Relaxed structures: Ru4Zn2GaGe

In Ru4Zn2GaGe, every Ga atom was replaced by Al or Sn. Each began in the structure of Ru4Zn2GaGe, and the atoms and the lattice relaxed within its symmetry.

Ru4Zn2GaGe (P4/mmm), relaxed in optB88-vdW (VASP):
{"group": "P4/mmm", "cell": {"a": 4.271, "c": 6.043}, "sites": [["Ga", "1b", 0, 0, 0.5], ["Ge", "1c", 0.5, 0.5, 0], ["Ru", "4i", 0, 0.5, 0.246], ["Zn", "1a", 0, 0, 0], ["Zn", "1d", 0.5, 0.5, 0.5]]}

Ru4Zn2GaGe (P4/mmm), relaxed in r2SCAN+D3(BJ)-ATM (our DFT code):
{"group": "P4/mmm", "cell": {"a": 4.22, "c": 5.969}, "sites": [["Ga", "1b", 0, 0, 0.5], ["Ge", "1c", 0.5, 0.5, 0], ["Ru", "4i", 0, 0.5, 0.246], ["Zn", "1a", 0, 0, 0], ["Zn", "1d", 0.5, 0.5, 0.5]]}

Ru4Zn2AlGe (P4/mmm), relaxed in PBEsol (our DFT code):
{"group": "P4/mmm", "cell": {"a": 4.212, "c": 5.953}, "sites": [["Al", "1b", 0, 0, 0.5], ["Ge", "1c", 0.5, 0.5, 0], ["Ru", "4i", 0, 0.5, 0.246], ["Zn", "1a", 0, 0, 0], ["Zn", "1d", 0.5, 0.5, 0.5]]}

Ru4Zn2AlGe (P4/mmm), relaxed in r2SCAN+D3(BJ)-ATM (our DFT code):
{"group": "P4/mmm", "cell": {"a": 4.216, "c": 5.959}, "sites": [["Al", "1b", 0, 0, 0.5], ["Ge", "1c", 0.5, 0.5, 0], ["Ru", "4i", 0, 0.5, 0.2463], ["Zn", "1a", 0, 0, 0], ["Zn", "1d", 0.5, 0.5, 0.5]]}

Ru4Zn2SnGe (P4/mmm), relaxed in optB88-vdW (VASP):
{"group": "P4/mmm", "cell": {"a": 4.335, "c": 6.197}, "sites": [["Ge", "1c", 0.5, 0.5, 0], ["Ru", "4i", 0, 0.5, 0.2361], ["Sn", "1b", 0, 0, 0.5], ["Zn", "1a", 0, 0, 0], ["Zn", "1d", 0.5, 0.5, 0.5]]}

Ru4Zn2SnGe (P4/mmm), relaxed in r2SCAN+D3(BJ)-ATM (our DFT code):
{"group": "P4/mmm", "cell": {"a": 4.283, "c": 6.115}, "sites": [["Ge", "1c", 0.5, 0.5, 0], ["Ru", "4i", 0, 0.5, 0.2365], ["Sn", "1b", 0, 0, 0.5], ["Zn", "1a", 0, 0, 0], ["Zn", "1d", 0.5, 0.5, 0.5]]}

Ru4Zn2SnGe (P4/mmm), held on the lattice of Ru4Zn2GaGe, relaxed in r2SCAN (our DFT code):
{"group": "P4/mmm", "cell": {"a": 4.229, "c": 5.986}, "sites": [["Ge", "1c", 0.5, 0.5, 0], ["Ru", "4i", 0, 0.5, 0.2374], ["Sn", "1b", 0, 0, 0.5], ["Zn", "1a", 0, 0, 0], ["Zn", "1d", 0.5, 0.5, 0.5]]}

Ru4Zn2SnGe (P4/mmm), held on the lattice of Ru4Zn2GaGe, relaxed in PBEsol (our DFT code):
{"group": "P4/mmm", "cell": {"a": 4.214, "c": 5.964}, "sites": [["Ge", "1c", 0.5, 0.5, 0], ["Ru", "4i", 0, 0.5, 0.2373], ["Sn", "1b", 0, 0, 0.5], ["Zn", "1a", 0, 0, 0], ["Zn", "1d", 0.5, 0.5, 0.5]]}

Ru4Zn2SnGe (P4/mmm), held on the lattice of Ru4Zn2GaGe, relaxed in r2SCAN+D3(BJ)-ATM (our DFT code):
{"group": "P4/mmm", "cell": {"a": 4.22, "c": 5.97}, "sites": [["Ge", "1c", 0.5, 0.5, 0], ["Ru", "4i", 0, 0.5, 0.2375], ["Sn", "1b", 0, 0, 0.5], ["Zn", "1a", 0, 0, 0], ["Zn", "1d", 0.5, 0.5, 0.5]]}
